Computed properties of Ni5Au3 (Cmmm)

Ni5Au3 was modelled from Pt5Cu3 (Cmmm) by replacing Pt by Ni, then replacing Cu by Au.

Structure relaxed by r2SCAN in our DFT code. Also run on that structure: PBEsol+SOC (VASP). Relaxed separately: PBEsol (our DFT code).

Computing times, on virtual CPUs of a shared AMD EPYC server
Method | k-points | One run
r2SCAN (our DFT code) | 8×8×11 | 2.6 min on 2 CPUs
r2SCAN (VASP) | 8×8×11 | not given
PBEsol (our DFT code) | 8×8×11 | 1.9 min on 1 CPU
PBEsol+SOC (VASP) | 8×8×11 | not given
MS-B86bl (VASP) | 8×8×11 | not given
r2SCAN (our DFT code, second run) | 8×8×11 | 1.8 min on 2 CPUs
HSE06 (our DFT code) | 7×7×9 | 2 min on 16 CPUs
HSE12s (our DFT code) | 7×7×9 | 2.9 min on 16 CPUs
PBEsol+DMFT (w2dynamics) | 10×6×6 | not given
One run is the wall time to compute the 8-atom cell from scratch, at fixed geometry with those k-points, plus any analysis of its bands, orbitals and charges, which differs between methods. DMFT's k-points and times are for primitive cells, which can have fewer atoms, and one run covers its bands and all the iterations of its loop.

r2SCAN tends to overstate a metal's moments. The density of states is a broadened average over interpolated bands, and can be 20% or more from the value at the Fermi level itself. Bulk Ni5Au3 was computed with parallel spins. At its relaxed geometry under PBEsol, one antiparallel start ends within 15 meV per magnetic atom, so the true order is left open. That test may not hold for r2SCAN, which finds much larger moments.

Property | r2SCAN | PBEsol | PBEsol+SOC
Formation energy (eV/atom) | 0.144 | 0.110 | n/a
Spin moment per atom (μB) | 0.42 | 0.27 | 0.26
Volume per atom (Å³) | 13.21 | 12.91 | n/a
Density of states at E_F (states/eV per atom) | 1.25 | 1.57 | 1.60

It has no band gap in r2SCAN, and the states at the Fermi level are mainly Ni d. Dynamical mean-field theory (PBEsol+DMFT in w2dynamics; U = 8.5 eV and J = 0.93 eV on Ni d) describes the paramagnet at 600 K. Such results depend on U and J. The paramagnet is a Fermi liquid. It has a mass enhancement of 2.9 and no large unscreened d moment.

A sample of this composition has been made, with a cell that fits Fm-3m (Dierner, 2020).

At 0 K, PBEsol finds no imaginary vibration at the zone centre, though the machine-learned potential SevenNet-0 finds a vibration that is very soft or unstable. In r2SCAN it is unstable against its elements.

data_Ni5Au3
_symmetry_space_group_name_H-M 'Cmmm'
_symmetry_Int_Tables_number 65
_cell_length_a 7.311
_cell_length_b 7.669
_cell_length_c 3.77
_cell_angle_alpha 90
_cell_angle_beta 90
_cell_angle_gamma 90
loop_
_atom_site_label
_atom_site_fract_x
_atom_site_fract_y
_atom_site_fract_z
Au1 0 0.5 0
Au2 0 0.2376 0.5
Ni1 0 0 0
Ni2 0.25 0.25 0
Ni3 0.246 0 0.5